Relaxed structures: MgZrRuRh

The Mg and Zr atoms of MgZrRuRh were arranged in different patterns on the sites that they share. All patterns used one cell of 16 atoms with 8 of these sites, and the atoms and the lattice relaxed.

MgZrRuRh (P-42m), relaxed in PBEsol:
{"group": "P-42m", "cell": {"a": 6.353, "c": 6.259}, "sites": [["Mg", "1a", 0, 0, 0], ["Mg", "1b", 0.5, 0.5, 0.5], ["Mg", "2f", 0, 0.5, 0.5], ["Rh", "4n", 0.2495, 0.2495, 0.7481], ["Ru", "4n", 0.2528, 0.2528, 0.2477], ["Zr", "1c", 0, 0, 0.5], ["Zr", "1d", 0.5, 0.5, 0], ["Zr", "2e", 0, 0.5, 0]]}

MgZrRuRh (P-43m), relaxed in PBEsol:
{"group": "P-43m", "cell": {"a": 6.33}, "sites": [["Mg", "1a", 0, 0, 0], ["Mg", "3d", 0, 0, 0.5], ["Rh", "4e", 0.2488, 0.2488, 0.2488], ["Ru", "4e", 0.2528, 0.2528, 0.7472], ["Zr", "1b", 0.5, 0.5, 0.5], ["Zr", "3c", 0, 0.5, 0.5]]}

MgZrRuRh (P4/nmm), relaxed in r2SCAN:
{"group": "P4/nmm", "origin": 2, "cell": {"a": 4.539, "c": 6.275}, "sites": [["Mg", "2a", 0.25, 0.75, 0], ["Rh", "2c", 0.25, 0.25, 0.7538], ["Ru", "2c", 0.25, 0.25, 0.2525], ["Zr", "2b", 0.25, 0.75, 0.5]]}

MgZrRuRh (P4/nmm), relaxed in PBEsol:
{"group": "P4/nmm", "origin": 2, "cell": {"a": 4.513, "c": 6.235}, "sites": [["Mg", "2a", 0.25, 0.75, 0], ["Rh", "2c", 0.25, 0.25, 0.7532], ["Ru", "2c", 0.25, 0.25, 0.254], ["Zr", "2b", 0.25, 0.75, 0.5]]}
